Monoclinic Ti2AlN3 from first principles

Ti2AlN3 was modelled from Sc2AlN3 (C2/m; itself made from ScN by substitution) by replacing Sc by Y, then replacing Y by Ti.

Structure relaxed by r2SCAN in our DFT code. Relaxed separately: PBE (our DFT code) and the machine-learned potential PET-OMat-S.

Computing times, on virtual CPUs of a shared Intel Xeon (Granite Rapids) server
Method | k-points | One run
r2SCAN (our DFT code) | 7×7×5 | 1.7 min on 1 CPU
r2SCAN (VASP) | 7×7×5 | not given
PBE (our DFT code) | 7×7×5 | 56 s on 1 CPU
r2SCAN+SOC (our DFT code) | 7×7×5 | 6.8 min on 2 CPUs
HSEsol (our DFT code) | 4×4×3 | 4.4 min on 1 CPU
PET-OMat-S | n/a | under 1 s on 1 CPU
One run is the wall time to compute the 12-atom cell from scratch, at fixed geometry with those k-points, plus any analysis of its bands, orbitals and charges, which differs between methods.

The density of states is a broadened average over interpolated bands, and can be 20% or more from the value at the Fermi level itself.

The crystal is monoclinic (C2/m). Its primitive cell in extended XYZ format, in Å:
12
Lattice="4.681 -2.0907 0.0113 4.681 2.0907 0.0113 -1.8588 0 5.6127" pbc="T T T"
N 4.681 0 0.011
N 0.037 0 4.739
N 6.461 0 3.818
N 3.752 0 2.818
N 1.042 0 1.817
N 7.466 0 0.897
Al 4.688 0 4.733
Al 2.815 0 0.903
Ti 1.87 0 3.687
Ti -0.929 0 2.806
Ti 5.633 0 1.949
Ti 0 0 0

Property | r2SCAN | PBE | PET-OMat-S
Formation energy (eV/atom) | −1.680 | −1.441 | −1.517
Volume per atom (Å³) | 9.16 | 9.29 | 9.31
Bulk modulus (GPa) | n/a | 262 | 262
Density of states within 0.4 eV of E_F (states/eV per atom) | 0.25 | 0.28 | n/a
Shear modulus (GPa) | n/a | 183 | 170
Debye temperature from elasticity (K) | n/a | 956 | 925

It has no band gap in r2SCAN, and the states at the Fermi level are mainly Ti d.

At 0 K, PBE finds no imaginary vibration at the zone centre.